Relaxed structures: ScAgTl2F6

In ScAgTl2F6, one Tl atom in 6 was replaced by Mg or Hg. All runs used one cell of 30 atoms, in which the atoms and the lattice relaxed.

ScAgTl2F6 (I4/m), relaxed in HSE06 (our DFT code):
{"group": "I4/m", "cell": {"a": 6.253, "c": 9.017}, "sites": [["Ag", "2a", 0, 0, 0], ["F", "4e", 0, 0, 0.276], ["F", "8h", 0.1768, 0.7295, 0.5], ["Sc", "2b", 0, 0, 0.5], ["Tl", "4d", 0, 0.5, 0.25]]}

ScAgTl2F6 (I4/m), relaxed in PBEsol (our DFT code):
{"group": "I4/m", "cell": {"a": 6.11, "c": 8.928}, "sites": [["Ag", "2a", 0, 0, 0], ["F", "4e", 0, 0, 0.2744], ["F", "8h", 0.1731, 0.7197, 0.5], ["Sc", "2b", 0, 0, 0.5], ["Tl", "4d", 0, 0.5, 0.25]]}

ScAgTl2F6 (I4/m), relaxed in r2SCAN (our DFT code):
{"group": "I4/m", "cell": {"a": 6.149, "c": 8.943}, "sites": [["Ag", "2a", 0, 0, 0], ["F", "4e", 0, 0, 0.2744], ["F", "8h", 0.1766, 0.7237, 0.5], ["Sc", "2b", 0, 0, 0.5], ["Tl", "4d", 0, 0.5, 0.25]]}

ScAgTl2F6 (I4/m), relaxed in vdW-DF-C09 (SIESTA):
{"group": "I4/m", "cell": {"a": 6.092, "c": 8.978}, "sites": [["Ag", "2a", 0, 0, 0], ["F", "4e", 0, 0, 0.2748], ["F", "8h", 0.1717, 0.7172, 0.5], ["Sc", "2b", 0, 0, 0.5], ["Tl", "4d", 0, 0.5, 0.25]]}

Hg substituting for Tl in ScAgTl2F6 (I4/m), 1 in 6, spin-polarized, relaxed in HSE06 (our DFT code):
{"group": "I-4", "cell": {"a": 6.237, "c": 26.952}, "sites": [["Ag", "2a", 0, 0, 0], ["Ag", "4e", 0, 0, 0.3329], ["F", "4e", 0, 0, 0.0933], ["F", "4e", 0, 0, 0.2428], ["F", "4e", 0, 0, 0.4249], ["F", "8g", 0.1618, 0.7177, 0.1702], ["F", "8g", 0.1644, 0.721, 0.834], ["F", "8g", 0.1811, 0.7321, 0.4996], ["Hg", "2c", 0, 0.5, 0.25], ["Sc", "2b", 0, 0, 0.5], ["Sc", "4e", 0, 0, 0.1682], ["Tl", "2d", 0, 0.5, 0.75], ["Tl", "4f", 0, 0.5, 0.0847], ["Tl", "4f", 0, 0.5, 0.5825]]}

Hg substituting for Tl in ScAgTl2F6 (I4/m), 1 in 6, spin-polarized, relaxed in PBEsol (our DFT code):
{"group": "I-4", "cell": {"a": 6.082, "c": 26.747}, "sites": [["Ag", "2a", 0, 0, 0], ["Ag", "4e", 0, 0, 0.3331], ["F", "4e", 0, 0, 0.0929], ["F", "4e", 0, 0, 0.2432], ["F", "4e", 0, 0, 0.4245], ["F", "8g", 0.1618, 0.7094, 0.1703], ["F", "8g", 0.1635, 0.7124, 0.8344], ["F", "8g", 0.1756, 0.7203, 0.4991], ["Hg", "2c", 0, 0.5, 0.25], ["Sc", "2b", 0, 0, 0.5], ["Sc", "4e", 0, 0, 0.1683], ["Tl", "2d", 0, 0.5, 0.75], ["Tl", "4f", 0, 0.5, 0.0849], ["Tl", "4f", 0, 0.5, 0.5825]]}

Hg substituting for Tl in ScAgTl2F6 (I4/m), 1 in 6, spin-polarized, relaxed in r2SCAN (our DFT code):
{"group": "I-4", "cell": {"a": 6.121, "c": 26.797}, "sites": [["Ag", "2a", 0, 0, 0], ["Ag", "4e", 0, 0, 0.3331], ["F", "4e", 0, 0, 0.0929], ["F", "4e", 0, 0, 0.2432], ["F", "4e", 0, 0, 0.4245], ["F", "8g", 0.1629, 0.7119, 0.1705], ["F", "8g", 0.1653, 0.7152, 0.8343], ["F", "8g", 0.1792, 0.7246, 0.4993], ["Hg", "2c", 0, 0.5, 0.25], ["Sc", "2b", 0, 0, 0.5], ["Sc", "4e", 0, 0, 0.1683], ["Tl", "2d", 0, 0.5, 0.75], ["Tl", "4f", 0, 0.5, 0.0848], ["Tl", "4f", 0, 0.5, 0.5824]]}

Hg substituting for Tl in ScAgTl2F6 (I4/m), 1 in 6, spin-polarized, relaxed in vdW-DF-C09 (SIESTA) (doubtful):
{"group": "I-4", "cell": {"a": 6.044, "c": 26.975}, "sites": [["Ag", "2a", 0, 0, 0], ["Ag", "4e", 0, 0, 0.333], ["F", "4e", 0, 0, 0.0933], ["F", "4e", 0, 0, 0.243], ["F", "4e", 0, 0, 0.4249], ["F", "8g", 0.1587, 0.7053, 0.171], ["F", "8g", 0.1614, 0.7089, 0.8344], ["F", "8g", 0.1706, 0.7145, 0.4988], ["Hg", "2c", 0, 0.5, 0.25], ["Sc", "2b", 0, 0, 0.5], ["Sc", "4e", 0, 0, 0.1685], ["Tl", "2d", 0, 0.5, 0.75], ["Tl", "4f", 0, 0.5, 0.0853], ["Tl", "4f", 0, 0.5, 0.5824]]}
